Relaxed structures: HfTiS4

In HfTiS4, every Ti atom was replaced by Sn or W. Each began in the structure of HfTiS4, and the atoms and the lattice relaxed within its symmetry.

HfTiS4 (C2/m), relaxed in BEEF-vdW (VASP):
{"group": "C2/m", "cell": {"a": 13.876, "b": 3.551, "c": 6.145, "beta": 116.21}, "sites": [["Hf", "2a", 0, 0, 0], ["S", "4i", 0.1133, 0, 0.7697], ["S", "4i", 0.1161, 0.5, 0.2925], ["Ti", "2d", 0, 0.5, 0.5]]}

HfTiS4 (C2/m), relaxed in LDA (SIESTA):
{"group": "C2/m", "cell": {"a": 12.491, "b": 3.438, "c": 5.952, "beta": 118.23}, "sites": [["Hf", "2a", 0, 0, 0], ["S", "4i", 0.1293, 0, 0.7852], ["S", "4i", 0.1321, 0.5, 0.308], ["Ti", "2d", 0, 0.5, 0.5]]}

HfSnS4 (C2/m), relaxed in r2SCAN+D3(BJ) (VASP):
{"group": "C2/m", "cell": {"a": 13.354, "b": 3.63, "c": 6.36, "beta": 117.41}, "sites": [["Hf", "2a", 0, 0, 0], ["S", "4i", 0.122, 0.5, 0.9578], ["S", "4i", 0.1226, 0, 0.4541], ["Sn", "2d", 0, 0.5, 0.5]]}

HfSnS4 (C2/m), relaxed in BEEF-vdW (VASP):
{"group": "C2/m", "cell": {"a": 14.141, "b": 3.673, "c": 6.452, "beta": 116.05}, "sites": [["Hf", "2a", 0, 0, 0], ["S", "4i", 0.1146, 0.5, 0.9525], ["S", "4i", 0.1153, 0, 0.4452], ["Sn", "2d", 0, 0.5, 0.5]]}

HfSnS4 (C2/m), relaxed in LDA (SIESTA):
{"group": "C2/m", "cell": {"a": 12.655, "b": 3.592, "c": 6.327, "beta": 118.71}, "sites": [["Hf", "2a", 0, 0, 0], ["S", "4i", 0.131, 0.5, 0.9709], ["S", "4i", 0.1329, 0, 0.4566], ["Sn", "2d", 0, 0.5, 0.5]]}

HfWS4 (C2/m), unstable to distortion according to a learned potential, relaxed in r2SCAN+D3(BJ) (VASP):
{"group": "C2/m", "cell": {"a": 13.13, "b": 3.398, "c": 5.917, "beta": 116.22}, "sites": [["Hf", "2a", 0, 0, 0], ["S", "4i", 0.1259, 0, 0.7802], ["S", "4i", 0.1283, 0.5, 0.303], ["W", "2d", 0, 0.5, 0.5]]}

HfWS4 (C2/m), unstable to distortion according to a learned potential, relaxed in LDA (SIESTA):
{"group": "C2/m", "cell": {"a": 12.579, "b": 3.323, "c": 5.779, "beta": 116.7}, "sites": [["Hf", "2a", 0, 0, 0], ["S", "4i", 0.1342, 0, 0.789], ["S", "4i", 0.1365, 0.5, 0.3105], ["W", "2d", 0, 0.5, 0.5]]}

HfWS4 (C2/m), held on the lattice of HfTiS4, relaxed in r2SCAN+D3(BJ) (VASP):
{"group": "C2/m", "cell": {"a": 13.048, "b": 3.522, "c": 6.091, "beta": 117.71}, "sites": [["Hf", "2a", 0, 0, 0], ["S", "4i", 0.1241, 0, 0.7787], ["S", "4i", 0.1262, 0.5, 0.3026], ["W", "2d", 0, 0.5, 0.5]]}

HfWS4 (C2/m), held on the lattice of HfTiS4, relaxed in rev-vdW-DF2 (VASP):
{"group": "C2/m", "cell": {"a": 12.975, "b": 3.513, "c": 6.074, "beta": 117.79}, "sites": [["Hf", "2a", 0, 0, 0], ["S", "4i", 0.127, 0, 0.7816], ["S", "4i", 0.1291, 0.5, 0.3056], ["W", "2d", 0, 0.5, 0.5]]}

HfWS4 (C2/m), held on the lattice of HfTiS4, relaxed in BEEF-vdW (VASP):
{"group": "C2/m", "cell": {"a": 13.865, "b": 3.553, "c": 6.144, "beta": 116.15}, "sites": [["Hf", "2a", 0, 0, 0], ["S", "4i", 0.1162, 0, 0.7704], ["S", "4i", 0.1182, 0.5, 0.2943], ["W", "2d", 0, 0.5, 0.5]]}

HfWS4 (C2/m), held on the lattice of HfTiS4, relaxed in LDA (SIESTA):
{"group": "C2/m", "cell": {"a": 12.495, "b": 3.441, "c": 5.946, "beta": 118.22}, "sites": [["Hf", "2a", 0, 0, 0], ["S", "4i", 0.1325, 0, 0.7872], ["S", "4i", 0.1345, 0.5, 0.3104], ["W", "2d", 0, 0.5, 0.5]]}
